Relaxed structures: MnVSb2

In MnVSb2, every Sb atom was replaced by P, As or Bi. Each began in the structure of MnVSb2, and the atoms and the lattice relaxed within its symmetry.

MnVSb2 (P-3m1), spin-polarized, relaxed in PBE (GPAW):
{"group": "P-3m1", "cell": {"a": 3.984, "c": 5.879}, "sites": [["Mn", "1b", 0, 0, 0.5], ["Sb", "2d", "1/3", "2/3", 0.7423], ["V", "1a", 0, 0, 0]]}

MnVAs2 (P-3m1), spin-polarized, unstable to distortion according to a learned potential, relaxed in PBE (GPAW):
{"group": "P-3m1", "cell": {"a": 3.56, "c": 5.789}, "sites": [["As", "2d", "1/3", "2/3", 0.7424], ["Mn", "1b", 0, 0, 0.5], ["V", "1a", 0, 0, 0]]}

MnVAs2 (P-3m1), held on the lattice of MnVSb2, spin-polarized, relaxed in PBE (GPAW):
{"group": "P-3m1", "cell": {"a": 3.984, "c": 5.879}, "sites": [["As", "2d", "1/3", "2/3", 0.7525], ["Mn", "1b", 0, 0, 0.5], ["V", "1a", 0, 0, 0]]}
